CsAuIBr2 (Fmmm)

CsAuIBr2 was built from CsAuBr3 (I4/mmm) by replacing 33.3% of the Br by I in an ordered pattern.

We optimised the atoms and lattice with plane-wave PBE in GPAW, keeping the symmetry.

Computing times, on virtual CPUs of a shared server
Method | k-points | One run
PBE (GPAW) | 5×5×5 | 5.5 min on 4 CPUs
r2SCAN (VASP) | 5×5×5 | not given
One run is the wall time to compute the 10-atom cell from scratch, at fixed geometry with those k-points, plus any analysis of its bands, orbitals and charges, which differs between methods.

The formation energy's elemental references include the Br2 molecule and the I2 molecule.

Property | PBE
Formation energy (eV/atom) | −0.951
Volume per atom (Å³) | 39.88

Local-orbital PBEsol in the program SIESTA and the machine-learned potential SevenNet-l3i5 relax the crystal into a higher symmetry, or very nearly so.

The crystal is orthorhombic (Fmmm). Its primitive cell in extended XYZ format, in Å:
10
Lattice="-4.1312 4.1312 5.9469 4.1312 -4.1312 5.9469 4.0581 4.0581 -5.9469" pbc="T T T"
Br 0 0 3.46
Br 2.363 -2.363 5.947
Br 0 0 8.434
Br -2.363 2.363 5.947
I 1.97 1.97 0
I 2.088 2.088 5.947
Cs 4.095 -0.037 2.973
Cs -0.037 4.095 2.973
Au 0 0 0
Au 0 0 5.947